Computed properties of HfTi2MoSi4 (Pmmm)

HfTi2MoSi4 was modelled from HfTi2VSi4 (Pmm2; itself made from TiSi by substitution) by replacing V by Mo.

Structure relaxed by r2SCAN in our DFT code. Also run on that structure: optB86b-vdW (VASP). Relaxed separately: PBE (our DFT code) and the machine-learned potential PET-OMAD-S.

Computing times, on virtual CPUs of a shared Intel Xeon (Granite Rapids) server
Method | k-points | One run
r2SCAN (our DFT code) | 10×5×8 | 4.2 min on 1 CPU
r2SCAN (VASP) | 10×5×8 | not given
PBE (our DFT code) | 10×5×8 | 70 s on 1 CPU
optB86b-vdW (VASP) | 10×5×8 | not given
LAK (VASP) | 10×5×8 | not given
PET-OMAD-S | n/a | under 1 s on 1 CPU
One run is the wall time to compute the 8-atom cell from scratch, at fixed geometry with those k-points, plus any analysis of its bands, orbitals and charges, which differs between methods.

A machine-learned potential finds that this structure, once disturbed, distorts and gains at least 253 meV per atom. The density of states is a broadened average over interpolated bands, and can be 20% or more from the value at the Fermi level itself.

Property | r2SCAN | PBE | PET-OMAD-S | optB86b-vdW
Formation energy (eV/atom) | −0.376 | −0.384 | −0.461 | n/a
Volume per atom (Å³) | 15.12 | 15.36 | 14.94 | n/a
Density of states at E_F (states/eV per atom) | 0.52 | 0.61 | n/a | 0.60
Highest phonon at Γ (cm⁻¹) | n/a | 368 | 388 | n/a

It has no band gap in r2SCAN.

At 0 K, PBE finds it unstable, with imaginary vibration at the zone centre (down to 59i cm⁻¹).

data_HfTi2MoSi4
_symmetry_space_group_name_H-M 'Pmmm'
_symmetry_Int_Tables_number 47
_cell_length_a 3.595
_cell_length_b 4.471
_cell_length_c 7.528
_cell_angle_alpha 90
_cell_angle_beta 90
_cell_angle_gamma 90
loop_
_atom_site_label
_atom_site_fract_x
_atom_site_fract_y
_atom_site_fract_z
Si1 0 0 0.2441
Si2 0.5 0.5 0.2425
Ti1 0.5 0 0.5
Ti2 0.5 0 0
Mo1 0 0.5 0
Hf1 0 0.5 0.5